Computed properties of Sc4RhAu2Ag (R-3m)

The starting structure is a calculated one from the Alexandria database (agm004799209).

Structure relaxed by r2SCAN in our DFT code. Also run on that structure: the hybrid HSE06 (our DFT code). Relaxed separately: PBEsol (our DFT code) and the machine-learned potential SevenNet-0.

Computing times, on virtual CPUs of a shared AMD EPYC server
Method | k-points | One run
r2SCAN (our DFT code) | 9×9×9 | 1.8 min on 1 CPU
r2SCAN (VASP) | 9×9×9 | not given
PBEsol (our DFT code) | 9×9×9 | 68 s on 1 CPU
r2SCAN+SOC (our DFT code) | 9×9×9 | 75 s on 4 CPUs
HSE06 (our DFT code) | 9×9×9 | 48 s on 16 CPUs
HSE03 (our DFT code) | 9×9×9 | 49 s on 16 CPUs
SevenNet-0 | n/a | under 1 s on 1 CPU
One run is the wall time to compute the 8-atom cell from scratch, at fixed geometry with those k-points, plus any analysis of its bands, orbitals and charges, which differs between methods.

HSE06 tends to make a metal's bands too wide and its moments too large, so a GGA is often nearer to measurement. The density of states is a broadened average over interpolated bands, and can be 20% or more from the value at the Fermi level itself.

data_Sc4RhAu2Ag
_symmetry_space_group_name_H-M 'R-3m'
_symmetry_Int_Tables_number 166
_cell_length_a 4.74
_cell_length_b 4.74
_cell_length_c 23.165
_cell_angle_alpha 90
_cell_angle_beta 90
_cell_angle_gamma 120
loop_
_atom_site_label
_atom_site_fract_x
_atom_site_fract_y
_atom_site_fract_z
Sc1 0 0 0.1195
Sc2 0 0 0.3705
Rh1 0 0 0
Ag1 0 0 0.5
Au1 0 0 0.246

Property | r2SCAN | HSE06 | PBEsol | SevenNet-0
Formation energy (eV/atom) | −0.769 | n/a | −0.727 | −0.748
Volume per atom (Å³) | 18.78 | n/a | 18.32 | 19.32
Bulk modulus (GPa) | n/a | n/a | 117 | 94
Density of states at E_F (states/eV per atom) | 0.68 | 0.51 | 0.79 | n/a
Shear modulus (GPa) | n/a | n/a | 32 | 11
Debye temperature from elasticity (K) | n/a | n/a | 240 | 146
Highest phonon at Γ (cm⁻¹) | n/a | n/a | 237 | 180

It has no band gap in r2SCAN. It has none in HSE06 or HSE03 either.

At 0 K, PBEsol finds no imaginary vibration at the zone centre, though SevenNet-0 finds it unstable, with imaginary vibration at the zone centre (down to 29i cm⁻¹).